Relaxed structures: Hf5Sb4

In Hf5Sb4, one Hf atom in 20 (14-fold site) was replaced by Zr, Ta or W. All runs used one cell of 36 atoms, in which the atoms and the lattice relaxed.

Hf5Sb4 (P63/mcm), relaxed in PBE (VASP):
{"group": "P6_3/mcm", "cell": {"a": 8.78, "c": 5.901}, "sites": [["Hf", "4d", "1/3", "2/3", 0], ["Hf", "6g", 0, 0.286, 0.75], ["Sb", "2b", 0, 0, 0], ["Sb", "6g", 0, 0.3856, 0.25]]}

Zr substituting for Hf (14-fold site) in Hf5Sb4 (P63/mcm), 1 in 20, relaxed in PBE (VASP):
{"group": "P312", "cell": {"a": 8.778, "c": 11.819}, "sites": [["Hf", "1d", "1/3", "2/3", 0.5], ["Hf", "1e", "2/3", "1/3", 0], ["Hf", "1f", "2/3", "1/3", 0.5], ["Hf", "2h", "1/3", "2/3", 0.2509], ["Hf", "2i", "2/3", "1/3", 0.2498], ["Hf", "6l", 0.0004, 0.2859, 0.6248], ["Hf", "6l", 0.2862, 0.0017, 0.1255], ["Sb", "1a", 0, 0, 0], ["Sb", "1b", 0, 0, 0.5], ["Sb", "2g", 0, 0, 0.2503], ["Sb", "6l", 0.0005, 0.3861, 0.8748], ["Sb", "6l", 0.386, 0.0003, 0.3751], ["Zr", "1c", "1/3", "2/3", 0]]}

Ta substituting for Hf (14-fold site) in Hf5Sb4 (P63/mcm), 1 in 20, relaxed in PBE (VASP):
{"group": "P312", "cell": {"a": 8.769, "c": 11.78}, "sites": [["Hf", "1d", "1/3", "2/3", 0.5], ["Hf", "1e", "2/3", "1/3", 0], ["Hf", "1f", "2/3", "1/3", 0.5], ["Hf", "2h", "1/3", "2/3", 0.2452], ["Hf", "2i", "2/3", "1/3", 0.2511], ["Hf", "6l", 0.0053, 0.2892, 0.1237], ["Hf", "6l", 0.2868, 0.0023, 0.6257], ["Sb", "1a", 0, 0, 0], ["Sb", "1b", 0, 0, 0.5], ["Sb", "2g", 0, 0, 0.2489], ["Sb", "6l", 0.0023, 0.387, 0.3748], ["Sb", "6l", 0.3866, 0.0012, 0.8757], ["Ta", "1c", "1/3", "2/3", 0]]}

W substituting for Hf (14-fold site) in Hf5Sb4 (P63/mcm), 1 in 20, relaxed in PBE (VASP):
{"group": "P312", "cell": {"a": 8.769, "c": 11.756}, "sites": [["Hf", "1d", "1/3", "2/3", 0.5], ["Hf", "1e", "2/3", "1/3", 0], ["Hf", "1f", "2/3", "1/3", 0.5], ["Hf", "2h", "1/3", "2/3", 0.2409], ["Hf", "2i", "2/3", "1/3", 0.2521], ["Hf", "6l", 0.0112, 0.2935, 0.1225], ["Hf", "6l", 0.288, 0.0049, 0.6262], ["Sb", "1a", 0, 0, 0], ["Sb", "1b", 0, 0, 0.5], ["Sb", "2g", 0, 0, 0.2474], ["Sb", "6l", 0.0047, 0.3883, 0.3747], ["Sb", "6l", 0.3876, 0.0037, 0.876], ["W", "1c", "1/3", "2/3", 0]]}
